Crystal record: WB4 (Immm)

WB4 was derived from CrB4 (Immm) by replacing Cr by W.

Method
Structure relaxed by PBEsol in our DFT code. Relaxed separately: the machine-learned potential PET-OMat-S.

Computing times, on virtual CPUs of a shared Intel Xeon (Granite Rapids) server
Method | k-points | One run
PBEsol (our DFT code) | 15×15×15 | 2.5 min on 1 CPU
revTPSS (VASP) | 15×15×15 | not given
PET-OMat-S | n/a | under 1 s on 1 CPU
One run is the wall time to compute the 5-atom cell from scratch, at fixed geometry with those k-points, plus any analysis of its bands, orbitals and charges, which differs between methods.

The density of states is a broadened average over interpolated bands, and can be 20% or more from the value at the Fermi level itself.

Structure
The crystal is orthorhombic, Immm (No. 71), with a = 2.956 Å, b = 4.952 Å, c = 5.773 Å. Its sites are B 8l (0, 0.190, 0.345); W 2a (0, 0, 0).

Properties
Property | PBEsol | PET-OMat-S
Formation energy (eV/atom) | −0.162 | −0.080
Volume per atom (Å³) | 8.45 | 8.59
Bulk modulus (GPa) | 302 | 267
Density of states at E_F (states/eV per atom) | 0.08 | n/a
Shear modulus (GPa) | 258 | 197
Highest phonon at Γ (cm⁻¹) | 866 | 812

It has no band gap in PBEsol, and the states at the Fermi level are mainly W d and B p.

Stability
At 0 K, PBEsol finds no imaginary vibration at the zone centre.